Pt3B2 (R-3c)

The starting structure is a calculated one from the Alexandria database (agm003288128).

We optimised the atoms and lattice with plane-wave r2SCAN in our DFT code, keeping the symmetry. For comparison we relaxed it with the hybrid HSE06 (our DFT code) and the machine-learned potential PET-OMAD-S.

Computing times, on virtual CPUs of a shared AMD EPYC server
Method | k-points | One run
r2SCAN (our DFT code) | 7×7×7 | 45 s on 1 CPU
r2SCAN (VASP) | 7×7×7 | not given
r2SCAN+rVV10 (VASP) | 7×7×7 | not given
MS-B86bl (VASP) | 7×7×7 | not given
HSE06 (our DFT code) | 7×7×7 | 43 s on 8 CPUs
PET-OMAD-S | n/a | under 1 s on 1 CPU
One run is the wall time to compute the 10-atom cell from scratch, at fixed geometry with those k-points, plus any analysis of its bands, orbitals and charges, which differs between methods.

HSE06 tends to make a metal's bands too wide and its moments too large, so a GGA is often nearer to measurement. The density of states is a broadened average over interpolated bands, and can be 20% or more from the value at the Fermi level itself.

Formation energy (eV/atom): r2SCAN gives −0.248, HSE06 gives −0.329, PET-OMAD-S gives −0.230
Volume per atom (Å³): r2SCAN gives 12.28, HSE06 gives 12.15, PET-OMAD-S gives 12.09
Bulk modulus (GPa): r2SCAN gives 257, PET-OMAD-S gives 256
Density of states within 0.4 eV of E_F (states/eV per atom): r2SCAN gives 0.13, HSE06 gives 0.11
Shear modulus (GPa): r2SCAN gives 85, PET-OMAD-S gives 83
Debye temperature from elasticity (K): r2SCAN gives 331, PET-OMAD-S gives 326

It has no band gap in r2SCAN. It has none in HSE06 either.

At 0 K, PBEsol in our DFT code finds no imaginary vibration at the zone centre.

The crystal is trigonal, R-3c (No. 167, hexagonal axes), with a = 5.911 Å, c = 12.181 Å. Its sites are B 12c (0, 0, 0.1510); Pt 18e (0, 0.3245, 1/4).